LaAgPb2Al (I-4m2)

This crystal was built from LaAgGa2Al (I-4m2) by replacing Ga by Pb.

How was it computed?
r2SCAN: meta-GGA DFT (VASP), gave the structure
HSE06: hybrid DFT (VASP), at the r2SCAN geometry
PBEsol: plane-wave DFT (VASP), relaxed for itself
PET-OMat-S: machine-learned potential, relaxed for itself

Computing times, on virtual CPUs of a shared Intel Xeon server
Method | k-points | One run
r2SCAN (VASP) | 9×9×9 | not given
r2SCAN (GPAW) | 9×9×9 | 7.7 min on 8 CPUs
PBEsol (VASP) | 9×9×9 | not given
LAK (VASP) | 9×9×9 | not given
HSE06 (VASP) | 8×8×8 | not given
PET-OMat-S | n/a | under 1 s on 1 CPU
One run is the wall time to compute the 5-atom cell from scratch, at fixed geometry with those k-points, plus any analysis of its bands, orbitals and charges, which differs between methods. HSE06 (VASP) takes its exact exchange from every second k-point along each axis.

A machine-learned potential finds that this structure, once disturbed, distorts and gains at least 82 meV per atom. HSE06 tends to make a metal's bands too wide and its moments too large, so a GGA is often nearer to measurement. The density of states is a broadened average over interpolated bands, and can be 20% or more from the value at the Fermi level itself.

What does the calculation predict?
Property | Method and value
Formation energy (eV/atom) | r2SCAN gives −0.237, PBEsol gives −0.180, PET-OMat-S gives −0.148
Volume per atom (Å³) | r2SCAN gives 26.54, PBEsol gives 25.64, PET-OMat-S gives 27.05
Density of states at E_F (states/eV per atom) | r2SCAN gives 0.36, HSE06 gives 0.28, PBEsol gives 0.38

It has no band gap in r2SCAN. It has none in HSE06 either.

What is known of its stability?
At 0 K, PET-OMat-S finds a vibration that is very soft or unstable.

Where are the atoms?
data_LaAgPb2Al
_symmetry_space_group_name_H-M 'I-4m2'
_symmetry_Int_Tables_number 119
_cell_length_a 4.393
_cell_length_b 4.393
_cell_length_c 13.751
_cell_angle_alpha 90
_cell_angle_beta 90
_cell_angle_gamma 90
loop_
_atom_site_label
_atom_site_fract_x
_atom_site_fract_y
_atom_site_fract_z
Al1 0.5 0 0.25
Pb1 0 0 0.3855
Ag1 0 0.5 0.25
La1 0 0 0